Relaxed structures: SnO2

One point defect at a time was put into SnO2: O vacancy; Sn vacancy. The perfect cell has 27 atoms. Its lattice was held, and the atoms relaxed.

SnO2 (P3221), relaxed in r2SCAN (VASP):
{"group": "P3_221", "cell": {"a": 5.256, "c": 6.245}, "sites": [["O", "6c", 0.0472, 0.6682, 0.0872], ["Sn", "3b", 0, 0.4281, "5/6"]]}

A neutral O vacancy in SnO2 (P3221), 27-atom cell, relaxed in r2SCAN (VASP):
26
Lattice="-2.6278 -4.5514 6.2447 5.2556 0 6.2447 -2.6278 4.5514 6.2447" pbc="T T T"
Sn 2.168 0.006 4.129
O 1.139 1.581 4.664
O -1.813 -0.394 5.678
O 3.259 -0.158 5.757
Sn -1.121 -2.165 6.127
O -1.91 2.763 6.645
O 0.738 -1.84 6.666
O -1.864 -2.904 7.791
O 0.725 1.735 7.845
Sn 1.441 -2.57 8.342
Sn -1.167 1.934 8.278
O -1.841 0.202 8.811
O 3.446 0.483 8.906
O -1.591 3.076 9.828
O 1.108 -1.41 9.889
Sn -3.004 -0.293 10.344
Sn 2.28 0.058 10.418
O -4.156 1.222 10.849
O 1.22 1.623 10.912
O -1.876 -0.291 11.963
Sn 1.42 2.699 12.542
Sn -1.038 -1.963 12.554
O 0.788 -1.615 13.126
O 0.718 1.854 14.152
Sn 1.651 -2.336 14.764
O -1.823 0.22 15.128

A neutral O vacancy in SnO2 (P3221), 27-atom cell, relaxed in PBEsol (VASP):
26
Lattice="-2.6132 -4.5262 6.2574 5.2264 0 6.2574 -2.6132 4.5262 6.2574" pbc="T T T"
Sn 2.142 0.01 4.102
O 1.103 1.584 4.653
O -1.809 -0.368 5.712
O 3.206 -0.119 5.762
Sn -1.123 -2.151 6.154
O -1.897 2.769 6.626
O 0.751 -1.816 6.663
O -1.815 -2.903 7.842
O 0.717 1.684 7.865
Sn -1.186 1.913 8.269
Sn 1.43 -2.544 8.357
Sn -3.563 -2.316 8.561
O -1.864 0.176 8.81
O 3.436 0.467 8.921
O -1.611 3.049 9.832
O 1.08 -1.405 9.924
Sn -2.96 -0.304 10.41
Sn 2.265 0.066 10.442
O -4.143 1.203 10.889
O 1.196 1.642 10.906
O -1.818 -0.289 12.021
Sn -1.01 -1.995 12.59
Sn 1.39 2.706 12.552
O 0.818 -1.616 13.155
O 0.731 1.865 14.19
O -1.788 0.2 15.144

A neutral O vacancy in SnO2 (P3221), 27-atom cell, relaxed in LDA (CP2K):
26
Lattice="-2.5641 -4.4412 6.0947 5.1282 0 6.0947 -2.5641 4.4412 6.0947" pbc="T T T"
Sn 2.089 -0.009 3.998
O 1.082 1.549 4.515
O -1.769 -0.339 5.583
O 3.14 -0.109 5.629
Sn -1.096 -2.095 5.997
O -1.844 2.716 6.443
O 0.748 -1.79 6.494
O -1.778 -2.858 7.645
O 0.738 1.656 7.662
Sn -1.133 1.856 8.043
Sn 1.416 -2.509 8.158
Sn -3.506 -2.295 8.336
O -1.816 0.153 8.55
O 3.354 0.436 8.689
O -1.579 2.961 9.582
O 1.047 -1.388 9.693
Sn -2.934 -0.275 10.108
Sn 2.202 0.067 10.189
O -4.09 1.211 10.587
O 1.162 1.625 10.628
O -1.815 -0.275 11.7
Sn -0.983 -1.932 12.243
Sn 1.378 2.673 12.243
O 0.81 -1.561 12.798
O 0.732 1.832 13.843
O -1.758 0.182 14.746
